Computed properties of Sr3PtAl2InGe2 (Amm2)

Sr3PtAl2InGe2 was derived from Sr3PtIn3Sn2 (P-62m) by replacing 66.7% of the In by Al in an ordered pattern, then replacing Sn by Ge.

Method
The geometry is from r2SCAN (VASP, 500 eV cutoff) under symmetry constraints. Values from PBEsol (VASP) and the machine-learned potential PET-OMAD-S follow a separate relaxation.

Computing times, on virtual CPUs of a shared Intel Xeon server
Method | k-points | One run
r2SCAN (VASP) | 5×5×7 | 6.1 min on 2 CPUs
PBEsol (VASP) | 5×5×7 | 4.2 min on 1 CPU
rMS-RPBEl (VASP) | 5×5×7 | 5.2 min on 2 CPUs
PET-OMAD-S | n/a | under 1 s on 1 CPU
One run is the wall time to compute the 9-atom cell from scratch, at fixed geometry with those k-points, plus any analysis of its bands, orbitals and charges, which differs between methods.

The density of states is a broadened average over interpolated bands, and can be 20% or more from the value at the Fermi level itself.

Structure
The crystal is orthorhombic, Amm2 (No. 38), with a = 4.541 Å, b = 12.539 Å, c = 7.479 Å. Its sites are Sr 4d (0, 0.2121, 0.213), 2a (0, 0, 0.579); Al 4e (1/2, 0.3894, 0.388); In 2b (1/2, 0, 0.234); Ge 4e (1/2, 0.3275, 0.003); Pt 2a (0, 0, 0.980).

Properties
Property | Method and value
Formation energy (eV/atom) | r2SCAN gives −0.678, PBEsol gives −0.623, PET-OMAD-S gives −0.626
Volume per atom (Å³) | r2SCAN gives 23.66, PBEsol gives 22.98, PET-OMAD-S gives 22.91
Bulk modulus (GPa) | PET-OMAD-S gives 59
Density of states at E_F (states/eV per atom) | r2SCAN gives 0.40, PBEsol gives 0.41

It has no band gap in r2SCAN.

Stability
At 0 K, PET-OMAD-S finds no imaginary vibration in a supercell of 72 atoms.